Crystal record: PbLaNaSeTe2 (Cmcm)

PbLaNaSeTe2 was derived from SrLaAgSeTe2 (Cmcm) by replacing Sr by Pb, then replacing Ag by Na.

How was it computed?
The geometry is from HSE06 (our DFT code, 420 eV cutoff) under symmetry constraints. Values from r2SCAN (our DFT code) and the machine-learned potential PET-OMAD-S follow a separate relaxation.

Computing times, on virtual CPUs of a shared AMD EPYC server
Method | k-points | One run
HSE06 (our DFT code) | 5×5×2 | 70 s on 4 CPUs
r2SCAN (our DFT code) | 6×6×2 | 2 min on 1 CPU
LAK (VASP) | 6×6×2 | not given
TASK (VASP) | 6×6×2 | not given
CAM-B3LYP (VASP) | 3×3×1 | not given
PET-OMAD-S | n/a | under 1 s on 1 CPU
One run is the wall time to compute the 12-atom cell from scratch, at fixed geometry with those k-points, plus any analysis of its bands, orbitals and charges, which differs between methods. Semilocal runs correct the energies, forces and stresses of HSE06 (our DFT code) for a coarse k-mesh, and a single run's time leaves them out.

A machine-learned potential finds that this structure, once disturbed, distorts and gains at least 44 meV per atom. Spin-orbit coupling is left out of the properties listed below, though the crystal holds Pb and Te. The HSE06 k-mesh is coarse, which can put its gap about 0.05 eV off.

Where are the atoms?
The crystal is orthorhombic (Cmcm). Its primitive cell in POSCAR format:
PbLaNaSeTe2
1.0
2.3271 -7.2586 0
2.3271 7.2586 0
0 0 11.1786
Se Pb Na Te La
2 2 2 4 2
Direct
0.908 0.092 0.25
0.092 0.908 0.75
0.2595 0.7405 0.25
0.7405 0.2595 0.75
0.5101 0.4899 0.25
0.4899 0.5101 0.75
0.6483 0.3517 0.057
0.3517 0.6483 0.943
0.3517 0.6483 0.557
0.6483 0.3517 0.443
0 0 0
0 0 0.5

What does the calculation predict?
Property | Method and value
Band gap (eV) | HSE06 gives 1.64, r2SCAN gives 1.44
Formation energy (eV/atom) | HSE06 gives −1.119, r2SCAN gives −1.172, PET-OMAD-S gives −0.913
Volume per atom (Å³) | HSE06 gives 31.47, r2SCAN gives 31.77, PET-OMAD-S gives 30.05
Harmonic-mean electron mass (m_e) | r2SCAN gives 0.423

In HSE06 the gap is indirect. CAM-B3LYP typically makes a semiconductor's gap 2.5 eV too wide. The hybrid CAM-B3LYP in the program VASP disagrees on the band gap, giving 4.23 eV. Local-orbital LDA in the program CP2K disagrees on the band gap, giving 0.84 eV.

What is known of its stability?
At 0 K, HSE06 finds it unstable, with imaginary vibration at the zone centre (down to 46i cm⁻¹).